Relaxed structures: GaAl5As4Sb2

In GaAl5As4Sb2, one Al atom in 20 (site 2 of 5) was replaced by Zn or Pb. All runs used one cell of 48 atoms, in which the atoms and the lattice relaxed.

Zn substituting for Al (site 2 of 5) in GaAl5As4Sb2 (P3m1), 1 in 20, spin-polarized, relaxed in r2SCAN:
{"group": "P3m1", "cell": {"a": 8.214, "c": 20.469}, "sites": [["Al", "1a", 0, 0, 0.3499], ["Al", "1a", 0, 0, 0.9818], ["Al", "1c", "2/3", "1/3", 0.1656], ["Al", "1c", "2/3", "1/3", 0.5089], ["Al", "3d", 0.0046, 0.5023, 0.6676], ["Al", "3d", 0.1652, 0.3304, 0.508], ["Al", "3d", 0.1664, 0.3328, 0.1656], ["Al", "3d", 0.5, 0, 0.3491], ["Al", "3d", 0.5001, 0.0002, 0.9829], ["As", "1a", 0, 0, 0.5449], ["As", "1a", 0, 0, 0.8627], ["As", "1c", "2/3", "1/3", 0.3866], ["As", "1c", "2/3", "1/3", 0.7035], ["As", "3d", 0, 0.5, 0.8638], ["As", "3d", 0.0008, 0.5004, 0.5458], ["As", "3d", 0.1657, 0.3314, 0.7036], ["As", "3d", 0.1671, 0.3342, 0.3859], ["Ga", "1c", "2/3", "1/3", 0.8234], ["Ga", "3d", 0.1673, 0.3346, 0.8222], ["Sb", "1a", 0, 0, 0.2182], ["Sb", "1c", "2/3", "1/3", 0.0364], ["Sb", "3d", 0.1664, 0.3327, 0.0362], ["Sb", "3d", 0.5, 0, 0.2176], ["Zn", "1a", 0, 0, 0.6656]]}

Zn substituting for Al (site 2 of 5) in GaAl5As4Sb2 (P3m1), 1 in 20, spin-polarized, relaxed in PBEsol:
{"group": "P3m1", "cell": {"a": 8.196, "c": 20.42}, "sites": [["Al", "1a", 0, 0, 0.3502], ["Al", "1a", 0, 0, 0.9816], ["Al", "1c", "2/3", "1/3", 0.1655], ["Al", "1c", "2/3", "1/3", 0.5092], ["Al", "3d", 0.005, 0.5025, 0.6678], ["Al", "3d", 0.1652, 0.3304, 0.5081], ["Al", "3d", 0.1663, 0.3327, 0.1656], ["Al", "3d", 0.5001, 0.0001, 0.9826], ["Al", "3d", 0.5001, 0.0002, 0.3492], ["As", "1a", 0, 0, 0.5454], ["As", "1a", 0, 0, 0.8622], ["As", "1c", "2/3", "1/3", 0.3868], ["As", "1c", "2/3", "1/3", 0.7032], ["As", "3d", 0.0001, 0.5001, 0.8632], ["As", "3d", 0.001, 0.5005, 0.5459], ["As", "3d", 0.1648, 0.3296, 0.7032], ["As", "3d", 0.1672, 0.3343, 0.3861], ["Ga", "1c", "2/3", "1/3", 0.8232], ["Ga", "3d", 0.1672, 0.3345, 0.8221], ["Sb", "1a", 0, 0, 0.2187], ["Sb", "1c", "2/3", "1/3", 0.0364], ["Sb", "3d", 0.1663, 0.3326, 0.0363], ["Sb", "3d", 0.5, 0, 0.2179], ["Zn", "1a", 0, 0, 0.6656]]}

Pb substituting for Al (site 2 of 5) in GaAl5As4Sb2 (P3m1), 1 in 20, spin-polarized, relaxed in r2SCAN:
{"group": "P3m1", "cell": {"a": 8.303, "c": 20.446}, "sites": [["Al", "1a", 0, 0, 0.3474], ["Al", "1a", 0, 0, 0.9841], ["Al", "1c", "2/3", "1/3", 0.1667], ["Al", "1c", "2/3", "1/3", 0.505], ["Al", "3d", 0.0001, 0.5, 0.3455], ["Al", "3d", 0.1659, 0.3318, 0.1659], ["Al", "3d", 0.1682, 0.3365, 0.5042], ["Al", "3d", 0.5004, 0.0009, 0.9872], ["Al", "3d", 0.501, 0.002, 0.6653], ["As", "1a", 0, 0, 0.5347], ["As", "1a", 0, 0, 0.8624], ["As", "1c", "2/3", "1/3", 0.3837], ["As", "1c", "2/3", "1/3", 0.7048], ["As", "3d", 0.1676, 0.3352, 0.3833], ["As", "3d", 0.183, 0.3659, 0.7087], ["As", "3d", 0.5003, 0.0005, 0.5441], ["As", "3d", 0.5011, 0.0021, 0.8665], ["Ga", "1c", "2/3", "1/3", 0.8272], ["Ga", "3d", 0.1693, 0.3386, 0.8294], ["Pb", "1a", 0, 0, 0.6699], ["Sb", "1a", 0, 0, 0.2166], ["Sb", "1c", "2/3", "1/3", 0.037], ["Sb", "3d", 0.0007, 0.5004, 0.2151], ["Sb", "3d", 0.1658, 0.3317, 0.0356]]}

Pb substituting for Al (site 2 of 5) in GaAl5As4Sb2 (P3m1), 1 in 20, spin-polarized, relaxed in PBEsol:
{"group": "P3m1", "cell": {"a": 8.287, "c": 20.388}, "sites": [["Al", "1a", 0, 0, 0.3481], ["Al", "1a", 0, 0, 0.9837], ["Al", "1c", "2/3", "1/3", 0.1669], ["Al", "1c", "2/3", "1/3", 0.5048], ["Al", "3d", 0.0002, 0.5001, 0.3455], ["Al", "3d", 0.1656, 0.3312, 0.1658], ["Al", "3d", 0.1683, 0.3367, 0.5045], ["Al", "3d", 0.5005, 0.001, 0.9873], ["Al", "3d", 0.5015, 0.003, 0.6651], ["As", "1a", 0, 0, 0.5349], ["As", "1a", 0, 0, 0.8618], ["As", "1c", "2/3", "1/3", 0.3834], ["As", "1c", "2/3", "1/3", 0.705], ["As", "3d", 0.1676, 0.3353, 0.3834], ["As", "3d", 0.1831, 0.3663, 0.7086], ["As", "3d", 0.5004, 0.0009, 0.5438], ["As", "3d", 0.5011, 0.0021, 0.8662], ["Ga", "1c", "2/3", "1/3", 0.8274], ["Ga", "3d", 0.1693, 0.3385, 0.8294], ["Pb", "1a", 0, 0, 0.6701], ["Sb", "1a", 0, 0, 0.2173], ["Sb", "1c", "2/3", "1/3", 0.0372], ["Sb", "3d", 0.0011, 0.5005, 0.2152], ["Sb", "3d", 0.1656, 0.3313, 0.0356]]}
